Relaxed structures: MgZn2

Films of MgZn2 with (001) faces were cut to different thicknesses. Each has the bulk's composition, and bare surfaces. Indices refer to the conventional cell of the ordered crystal (C2/c). On the hexagonal axes of the simpler crystal in which Mg and Zn aren't told apart, (001) is of the type {0001}. The in-plane lattice was held at the bulk's, and all atoms relaxed.

MgZn2 (C2/c), relaxed in r2SCAN (VASP):
{"group": "C2/c", "cell": {"a": 8.476, "b": 4.743, "c": 5.761, "beta": 122.65}, "sites": [["Mg", "4e", 0, 0.0759, 0.75], ["Zn", "8f", 0.164, 0.426, 0.228]]}

MgZn2 (C2/c), relaxed in PBEsol (GPAW):
{"group": "C2/c", "cell": {"a": 8.441, "b": 4.736, "c": 5.753, "beta": 122.78}, "sites": [["Mg", "4e", 0, 0.076, 0.75], ["Zn", "8f", 0.1637, 0.4264, 0.2289]]}

The (001) surface of MgZn2 (C2/c), 4.8 Å film, relaxed in r2SCAN (VASP):
6
Lattice="4.7422 0 0 -2.3711 4.2377 0 0 0 15.5297" pbc="T T F"
Mg 0.369 2.329 6.32
Zn 2.738 0.874 6.662
Zn -1.99 3.762 6.671
Zn -0.367 0.949 8.867
Zn 1.99 2.3 8.859
Mg -0.369 3.732 9.21

The (001) surface of MgZn2 (C2/c), 4.8 Å film, relaxed in PBEsol (GPAW):
6
Lattice="4.742 0 0 -2.371 4.2098 0 0 0 15.5297" pbc="T T F"
Mg 0.373 2.315 6.301
Zn 2.743 0.876 6.672
Zn -1.985 3.732 6.685
Zn 1.985 2.289 8.845
Zn -0.372 0.936 8.857
Mg -0.373 3.706 9.229

The (001) surface of MgZn2 (C2/c), 7.2 Å film, relaxed in r2SCAN (VASP):
9
Lattice="4.7422 0 0 -2.3711 4.2377 0 0 0 17.9436" pbc="T T F"
Mg 0.387 2.368 6.326
Zn 2.771 0.987 6.669
Zn -2.024 3.816 6.681
Zn -0.367 0.993 8.977
Zn 2.004 2.345 8.966
Mg -0.364 3.788 8.972
Zn 0.4 2.352 11.274
Zn -2.024 3.76 11.263
Mg 2.758 0.971 11.617

The (001) surface of MgZn2 (C2/c), 7.2 Å film, relaxed in PBEsol (GPAW):
9
Lattice="4.742 0 0 -2.371 4.2098 0 0 0 17.9436" pbc="T T F"
Mg 0.386 2.368 6.309
Zn 2.773 1.001 6.694
Zn -2.028 3.802 6.712
Zn -0.366 0.984 8.982
Zn 2.005 2.332 8.962
Mg -0.36 3.763 8.972
Zn 0.402 2.316 11.25
Zn -2.028 3.725 11.231
Mg 2.757 0.949 11.635

The (001) surface of MgZn2 (C2/c), 9.7 Å film, relaxed in r2SCAN (VASP):
12
Lattice="4.7422 0 0 -2.3711 4.2377 0 0 0 20.3574" pbc="T T F"
Mg 0.342 2.384 6.371
Zn 2.712 1.007 6.688
Zn -2.077 3.815 6.743
Zn -0.398 1.01 8.983
Zn 1.939 2.387 9.02
Mg -0.421 3.793 8.976
Zn 0.432 2.467 11.337
Mg 2.792 1.061 11.381
Zn -1.974 3.844 11.375
Zn -0.295 1.039 13.615
Zn -0.341 3.847 13.669
Mg 2.029 2.469 13.987

The (001) surface of MgZn2 (C2/c), 9.7 Å film, relaxed in PBEsol (GPAW):
12
Lattice="4.742 0 0 -2.371 4.2098 0 0 0 20.3574" pbc="T T F"
Mg 0.352 2.383 6.353
Zn 2.727 1.018 6.72
Zn -2.07 3.803 6.756
Zn -0.393 0.995 8.992
Zn 1.938 2.373 9.012
Mg -0.419 3.761 8.98
Zn 0.433 2.449 11.346
Mg 2.79 1.061 11.377
Zn -1.978 3.827 11.365
Zn -0.301 1.019 13.602
Zn -0.356 3.803 13.638
Mg 2.019 2.439 14.004

The (001) surface of MgZn2 (C2/c), 12.1 Å film, relaxed in r2SCAN (VASP):
15
Lattice="4.7422 0 0 -2.3711 4.2377 0 0 0 22.7713" pbc="T T F"
Mg 0.376 2.407 6.399
Zn 2.758 1.023 6.694
Zn -2.048 3.863 6.767
Zn 1.972 2.411 9.027
Mg -0.392 3.816 8.998
Zn -0.361 1.039 9.057
Mg 2.815 1.066 11.386
Zn 0.429 2.487 11.377
Zn -1.942 3.882 11.394
Zn -0.361 1.093 13.715
Zn -0.399 3.958 13.744
Mg 1.979 2.554 13.773
Zn 0.324 2.507 16.004
Zn 2.758 1.108 16.077
Mg -1.995 3.962 16.372

The (001) surface of MgZn2 (C2/c), 12.1 Å film, relaxed in PBEsol (GPAW):
15
Lattice="4.742 0 0 -2.371 4.2098 0 0 0 22.7713" pbc="T T F"
Mg 0.377 2.405 6.376
Zn 2.762 1.036 6.718
Zn -2.048 3.846 6.779
Zn 1.97 2.396 9.026
Mg -0.392 3.784 9.001
Zn -0.358 1.022 9.064
Mg 2.814 1.059 11.386
Zn 0.426 2.467 11.375
Zn -1.945 3.861 11.396
Zn -0.358 1.095 13.708
Zn -0.401 3.931 13.745
Mg 1.979 2.543 13.771
Zn 0.323 2.481 15.992
Zn 2.762 1.082 16.054
Mg -1.994 3.922 16.395
